Crystal record: HfTiNbN3 (Imm2)

The starting structure is that of HfN (Fm-3m), with 1/3 of the Hf replaced by Ti and 1/3 of the Hf replaced by Nb in one ordered arrangement.

How was it computed?
PBEsol: plane-wave DFT, gave the structure
PET-OMat-S: machine-learned potential, relaxed for itself
r2SCAN: meta-GGA DFT, relaxed for itself

Computing times, on virtual CPUs of a shared Intel Xeon (Granite Rapids) server
Method | k-points | One run
PBEsol | 13×13×13 | 2.1 min on 2 CPUs
r2SCAN | 13×13×13 | 75 s on 4 CPUs
PET-OMat-S | n/a | under 1 s on 1 CPU
One run is the wall time to compute the 6-atom cell from scratch, at fixed geometry with those k-points, plus any analysis of its bands, orbitals and charges, which differs between methods.

The density of states is a broadened average over interpolated bands, and can be 20% or more from the value at the Fermi level itself.

Where are the atoms?
The crystal is orthorhombic (Imm2). Its primitive cell in JSON:
{"lattice_angstrom": [[-3.0872, 0.0, 0.0], [0.0, 4.3634, 0.0], [1.5436, -2.1817, -4.6627]], "species": ["N", "N", "N", "Ti", "Nb", "Hf"], "fractional": [[0.9925, 0.4925, 0.985], [0.6707, 0.1707, 0.3414], [0.3375, 0.8375, 0.675], [0.3261, 0.3261, 0.6523], [0.6714, 0.6714, 0.3428], [0.0017, 0.0017, 0.0035]]}

What does the calculation predict?
Formation energy (eV/atom): PBEsol gives −1.656, PET-OMat-S gives −1.523, r2SCAN gives −1.659
Volume per atom (Å³): PBEsol gives 10.47, PET-OMat-S gives 10.85, r2SCAN gives 10.69
Bulk modulus (GPa): PET-OMat-S gives 267
Density of states at E_F (states/eV per atom): PBEsol gives 0.37, r2SCAN gives 0.35

It has no band gap in PBEsol, and the states at the Fermi level are mainly Ti d and Nb d.

What is known of its stability?
At 0 K, PET-OMat-S finds it unstable, with imaginary vibration in a supercell of 48 atoms (down to 105i cm⁻¹).